ZrTi2Si2Ge (Cmmm)

The starting structure is that of TiSi (Cmmm), with 1/3 of the Si replaced by Ge and 1/3 of the Ti replaced by Zr in one ordered arrangement.

Structure relaxed by PBE in the program GPAW. Relaxed separately: the machine-learned potential PET-OMat-S and rSCAN (VASP).

Computing times, on virtual CPUs of a shared server
Method | k-points | One run
PBE (GPAW) | 14×14×4 | 3 min on 4 CPUs
rSCAN (VASP) | 14×14×4 | not given
PET-OMat-S | n/a | under 1 s on 1 CPU
One run is the wall time to compute the 6-atom cell from scratch, at fixed geometry with those k-points, plus any analysis of its bands, orbitals and charges, which differs between methods.

A machine-learned potential finds that this structure, once disturbed, distorts and gains at least 10 meV per atom. The density of states is a broadened average over interpolated bands, and can be 20% or more from the value at the Fermi level itself. The k-mesh alone can make changes of about 3% in the density of states, so its trend here is hardly resolved.

The crystal is orthorhombic (Cmmm). Its primitive cell in POSCAR format:
ZrTi2Si2Ge
1.0
1.8795 0 2.2883
1.8795 0 -2.2883
0 11.3968 0
Si Ti Ge Zr
2 2 1 1
Direct
0 0 0.177
0 0 0.823
0.5 0.5 0.3326
0.5 0.5 0.6674
0 0 0.5
0.5 0.5 0

At 0 K, PET-OMat-S finds it unstable, with imaginary vibration at the zone centre (down to 64i cm⁻¹).

Property | Method and value
Formation energy (eV/atom) | PBE gives −0.502, PET-OMat-S gives −0.507
Volume per atom (Å³) | PBE gives 16.34, PET-OMat-S gives 16.40, rSCAN gives 16.20
Density of states at E_F (states/eV per atom) | PBE gives 0.57, rSCAN gives 0.50

It has no band gap in PBE, and the states at the Fermi level are mainly Ti d and Zr d.